Relaxed structures: BaCaS2

In BaCaS2, every S atom was replaced by Se or Te. Each began in the structure of BaCaS2, and the atoms and the lattice relaxed within its symmetry.

BaCaS2 (P63/mmc), relaxed in r2SCAN (VASP):
{"group": "P6_3/mmc", "cell": {"a": 4.219, "c": 14.308}, "sites": [["Ba", "2c", "1/3", "2/3", 0.25], ["Ca", "2a", 0, 0, 0], ["S", "4f", "1/3", "2/3", 0.6109]]}

BaCaS2 (P63/mmc), relaxed in PBEsol (Quantum ESPRESSO):
{"group": "P6_3/mmc", "cell": {"a": 4.168, "c": 14.108}, "sites": [["Ba", "2c", "1/3", "2/3", 0.25], ["Ca", "2a", 0, 0, 0], ["S", "4f", "1/3", "2/3", 0.6107]]}

BaCaS2 (P63/mmc), relaxed in WC (GPAW):
{"group": "P6_3/mmc", "cell": {"a": 4.175, "c": 14.122}, "sites": [["Ba", "2c", "1/3", "2/3", 0.25], ["Ca", "2a", 0, 0, 0], ["S", "4f", "1/3", "2/3", 0.6107]]}

BaCaS2 (P63/mmc), relaxed in SCAN+rVV10 (VASP):
{"group": "P6_3/mmc", "cell": {"a": 4.199, "c": 14.264}, "sites": [["Ba", "2c", "1/3", "2/3", 0.25], ["Ca", "2a", 0, 0, 0], ["S", "4f", "1/3", "2/3", 0.6112]]}

BaCaS2 (P63/mmc), relaxed in PBEsol+D3(BJ) (SIESTA):
{"group": "P6_3/mmc", "cell": {"a": 4.123, "c": 13.965}, "sites": [["Ba", "2c", "1/3", "2/3", 0.25], ["Ca", "2a", 0, 0, 0], ["S", "4f", "1/3", "2/3", 0.6104]]}

BaCaSe2 (P63/mmc), relaxed in r2SCAN (VASP):
{"group": "P6_3/mmc", "cell": {"a": 4.385, "c": 14.862}, "sites": [["Ba", "2c", "1/3", "2/3", 0.25], ["Ca", "2a", 0, 0, 0], ["Se", "4f", "1/3", "2/3", 0.6111]]}

BaCaSe2 (P63/mmc), relaxed in PBEsol (Quantum ESPRESSO):
{"group": "P6_3/mmc", "cell": {"a": 4.33, "c": 14.649}, "sites": [["Ba", "2c", "1/3", "2/3", 0.25], ["Ca", "2a", 0, 0, 0], ["Se", "4f", "1/3", "2/3", 0.6109]]}

BaCaSe2 (P63/mmc), relaxed in WC (GPAW):
{"group": "P6_3/mmc", "cell": {"a": 4.338, "c": 14.665}, "sites": [["Ba", "2c", "1/3", "2/3", 0.25], ["Ca", "2a", 0, 0, 0], ["Se", "4f", "1/3", "2/3", 0.6109]]}

BaCaSe2 (P63/mmc), relaxed in SCAN+rVV10 (VASP):
{"group": "P6_3/mmc", "cell": {"a": 4.365, "c": 14.798}, "sites": [["Ba", "2c", "1/3", "2/3", 0.25], ["Ca", "2a", 0, 0, 0], ["Se", "4f", "1/3", "2/3", 0.611]]}

BaCaSe2 (P63/mmc), relaxed in PBEsol+D3(BJ) (SIESTA):
{"group": "P6_3/mmc", "cell": {"a": 4.279, "c": 14.488}, "sites": [["Ba", "2c", "1/3", "2/3", 0.25], ["Ca", "2a", 0, 0, 0], ["Se", "4f", "1/3", "2/3", 0.6108]]}

BaCaTe2 (P63/mmc), relaxed in r2SCAN (VASP):
{"group": "P6_3/mmc", "cell": {"a": 4.687, "c": 15.907}, "sites": [["Ba", "2c", "1/3", "2/3", 0.25], ["Ca", "2a", 0, 0, 0], ["Te", "4f", "1/3", "2/3", 0.6115]]}

BaCaTe2 (P63/mmc), relaxed in PBEsol (Quantum ESPRESSO):
{"group": "P6_3/mmc", "cell": {"a": 4.616, "c": 15.632}, "sites": [["Ba", "2c", "1/3", "2/3", 0.25], ["Ca", "2a", 0, 0, 0], ["Te", "4f", "1/3", "2/3", 0.6112]]}

BaCaTe2 (P63/mmc), relaxed in WC (GPAW):
{"group": "P6_3/mmc", "cell": {"a": 4.621, "c": 15.65}, "sites": [["Ba", "2c", "1/3", "2/3", 0.25], ["Ca", "2a", 0, 0, 0], ["Te", "4f", "1/3", "2/3", 0.6112]]}

BaCaTe2 (P63/mmc), relaxed in SCAN+rVV10 (VASP):
{"group": "P6_3/mmc", "cell": {"a": 4.663, "c": 15.833}, "sites": [["Ba", "2c", "1/3", "2/3", 0.25], ["Ca", "2a", 0, 0, 0], ["Te", "4f", "1/3", "2/3", 0.6113]]}

BaCaTe2 (P63/mmc), relaxed in PBEsol+D3(BJ) (SIESTA):
{"group": "P6_3/mmc", "cell": {"a": 4.55, "c": 15.45}, "sites": [["Ba", "2c", "1/3", "2/3", 0.25], ["Ca", "2a", 0, 0, 0], ["Te", "4f", "1/3", "2/3", 0.6113]]}

BaCaSe2 (P63/mmc), held on the lattice of BaCaS2, relaxed in r2SCAN (VASP):
{"group": "P6_3/mmc", "cell": {"a": 4.219, "c": 14.308}, "sites": [["Ba", "2c", "1/3", "2/3", 0.25], ["Ca", "2a", 0, 0, 0], ["Se", "4f", "1/3", "2/3", 0.6103]]}

BaCaSe2 (P63/mmc), held on the lattice of BaCaS2, relaxed in PBEsol (Quantum ESPRESSO):
{"group": "P6_3/mmc", "cell": {"a": 4.168, "c": 14.108}, "sites": [["Ba", "2c", "1/3", "2/3", 0.25], ["Ca", "2a", 0, 0, 0], ["Se", "4f", "1/3", "2/3", 0.6099]]}

BaCaSe2 (P63/mmc), held on the lattice of BaCaS2, relaxed in WC (GPAW):
{"group": "P6_3/mmc", "cell": {"a": 4.176, "c": 14.123}, "sites": [["Ba", "2c", "1/3", "2/3", 0.25], ["Ca", "2a", 0, 0, 0], ["Se", "4f", "1/3", "2/3", 0.6099]]}

BaCaSe2 (P63/mmc), held on the lattice of BaCaS2, relaxed in SCAN+rVV10 (VASP):
{"group": "P6_3/mmc", "cell": {"a": 4.199, "c": 14.264}, "sites": [["Ba", "2c", "1/3", "2/3", 0.25], ["Ca", "2a", 0, 0, 0], ["Se", "4f", "1/3", "2/3", 0.6105]]}

BaCaSe2 (P63/mmc), held on the lattice of BaCaS2, relaxed in PBEsol+D3(BJ) (SIESTA):
{"group": "P6_3/mmc", "cell": {"a": 4.123, "c": 13.965}, "sites": [["Ba", "2c", "1/3", "2/3", 0.25], ["Ca", "2a", 0, 0, 0], ["Se", "4f", "1/3", "2/3", 0.6098]]}
